Monoclinic LiZnIn from first principles

LiZnIn was modelled from CaZnIn (C2/m) by replacing Ca by Li.

Method
VASP relaxed the cell in PBEsol, with PBE PAW potentials (Li_sv, Zn, In_d), a 520 eV cutoff, Gaussian smearing of 0.1 eV. A copy was also relaxed with the machine-learned potential PET-OMAD-S.

Computing times, on virtual CPUs of a shared Intel Xeon server
Method | k-points | One run
PBEsol (VASP) | 9×9×6 | 2.9 min on 2 CPUs
PET-OMAD-S | n/a | under 1 s on 1 CPU
One run is the wall time to compute the 6-atom cell from scratch, at fixed geometry with those k-points, plus any analysis of its bands, orbitals and charges, which differs between methods.

The cell's proportions changed by 23% as it relaxed. The relaxed crystal lies within 0.1 Å of the higher symmetry Immm. In a test of crystals so near a higher symmetry, about one in twenty had stopped over 1 meV per atom short of its minimum. The density of states is a broadened average over interpolated bands, and can be 20% or more from the value at the Fermi level itself.

Structure
The crystal is monoclinic (C2/m). Its primitive cell in POSCAR format:
LiZnIn
1.0
4.9626 -2.2786 0.4755
4.9626 2.2786 0.4755
-3.9436 0 4.4443
Li Zn In
2 2 2
Direct
0.0013 0.0013 0.2536
0.9987 0.9987 0.7464
0.3474 0.3474 0.3486
0.6526 0.6526 0.6514
0.3227 0.3227 0.8243
0.6773 0.6773 0.1757

Stability
At 0 K, PET-OMAD-S finds no imaginary vibration in a supercell of 48 atoms.

Properties
Method | Formation energy (eV/atom) | Volume per atom (Å³) | Bulk modulus (GPa) | Density of states at E_F (states/eV per atom)
PBEsol | −0.176 | 18.18 | n/a | 0.23
PET-OMAD-S | −0.182 | 18.10 | 47 | n/a

It has no band gap in PBEsol, and the states at the Fermi level are mainly In p and Zn p.